Relaxed structures: Ga2S2Te

In Ga2S2Te, every Ga atom was replaced by Al or In. Each began in the structure of Ga2S2Te, and the atoms and the lattice relaxed within its symmetry.

Ga2S2Te (I41md), relaxed in LDA (VASP):
{"group": "I4_1md", "cell": {"a": 6.975, "c": 9.951}, "sites": [["Ga", "8b", 0, 0.2227, 0.7501], ["S", "8b", 0, 0.2547, 0.9772], ["Te", "4a", 0, 0, 0.3338]]}

Ga2S2Te (I41md), relaxed in WC (SIESTA):
{"group": "I4_1md", "cell": {"a": 7.089, "c": 10.127}, "sites": [["Ga", "8b", 0, 0.2229, 0.7499], ["S", "8b", 0, 0.2545, 0.9772], ["Te", "4a", 0, 0, 0.3342]]}

Al2S2Te (I41md), relaxed in LDA (VASP):
{"group": "I4_1md", "cell": {"a": 6.961, "c": 9.941}, "sites": [["Al", "8b", 0, 0.2187, 0.7503], ["S", "8b", 0, 0.2552, 0.9765], ["Te", "4a", 0, 0, 0.3347]]}

In2S2Te (I41md), relaxed in LDA (VASP):
{"group": "I4_1md", "cell": {"a": 7.411, "c": 10.75}, "sites": [["In", "8b", 0, 0.2291, 0.7505], ["S", "8b", 0, 0.2521, 0.9781], ["Te", "4a", 0, 0, 0.3311]]}

In2S2Te (I41md), relaxed in WC (SIESTA):
{"group": "I4_1md", "cell": {"a": 7.554, "c": 10.967}, "sites": [["In", "8b", 0, 0.2288, 0.7503], ["S", "8b", 0, 0.2535, 0.9772], ["Te", "4a", 0, 0, 0.3332]]}

Al2S2Te (I41md), held on the lattice of Ga2S2Te, relaxed in r2SCAN (our DFT code):
{"group": "I4_1md", "cell": {"a": 7.139, "c": 10.228}, "sites": [["Al", "8b", 0, 0.2172, 0.7502], ["S", "8b", 0, 0.2624, 0.9714], ["Te", "4a", 0, 0, 0.3452]]}

Al2S2Te (I41md), held on the lattice of Ga2S2Te, relaxed in PBEsol (our DFT code):
{"group": "I4_1md", "cell": {"a": 7.065, "c": 10.102}, "sites": [["Al", "8b", 0, 0.2183, 0.7501], ["S", "8b", 0, 0.2583, 0.9744], ["Te", "4a", 0, 0, 0.3394]]}

Al2S2Te (I41md), held on the lattice of Ga2S2Te, relaxed in LDA (VASP):
{"group": "I4_1md", "cell": {"a": 6.975, "c": 9.952}, "sites": [["Al", "8b", 0, 0.2185, 0.7503], ["S", "8b", 0, 0.2557, 0.9763], ["Te", "4a", 0, 0, 0.3352]]}

Al2S2Te (I41md), held on the lattice of Ga2S2Te, relaxed in WC (SIESTA):
{"group": "I4_1md", "cell": {"a": 7.089, "c": 10.127}, "sites": [["Al", "8b", 0, 0.2192, 0.7501], ["S", "8b", 0, 0.257, 0.9755], ["Te", "4a", 0, 0, 0.3372]]}
